Relaxed structures: In2PAs

Biaxial strain was applied to In2PAs in the (001) plane. Positive strain is tensile. The atoms and the rest of the lattice relaxed, so that the only stress is the imposed one.

In2PAs (P-4m2), +0.75% biaxial strain in the (001) plane, relaxed in PBEsol (GPAW):
{"group": "P-4m2", "cell": {"a": 4.255, "c": 5.919}, "sites": [["As", "1b", 0.5, 0.5, 0], ["In", "2g", 0, 0.5, 0.2583], ["P", "1d", 0, 0, 0.5]]}

In2PAs (P-4m2), +1.5% biaxial strain in the (001) plane, relaxed in PBEsol (GPAW):
{"group": "P-4m2", "cell": {"a": 4.287, "c": 5.87}, "sites": [["As", "1b", 0.5, 0.5, 0], ["In", "2g", 0, 0.5, 0.2584], ["P", "1d", 0, 0, 0.5]]}

In2PAs (P-4m2), +2.25% biaxial strain in the (001) plane, relaxed in PBEsol (GPAW):
{"group": "P-4m2", "cell": {"a": 4.318, "c": 5.818}, "sites": [["As", "1b", 0.5, 0.5, 0], ["In", "2g", 0, 0.5, 0.2584], ["P", "1d", 0, 0, 0.5]]}

In2PAs (P-4m2), +2.25% biaxial strain in the (001) plane, other dimensions held, relaxed in PBEsol (GPAW):
{"group": "P-4m2", "cell": {"a": 4.318, "c": 5.969}, "sites": [["As", "1b", 0.5, 0.5, 0], ["In", "2g", 0, 0.5, 0.2582], ["P", "1d", 0, 0, 0.5]]}
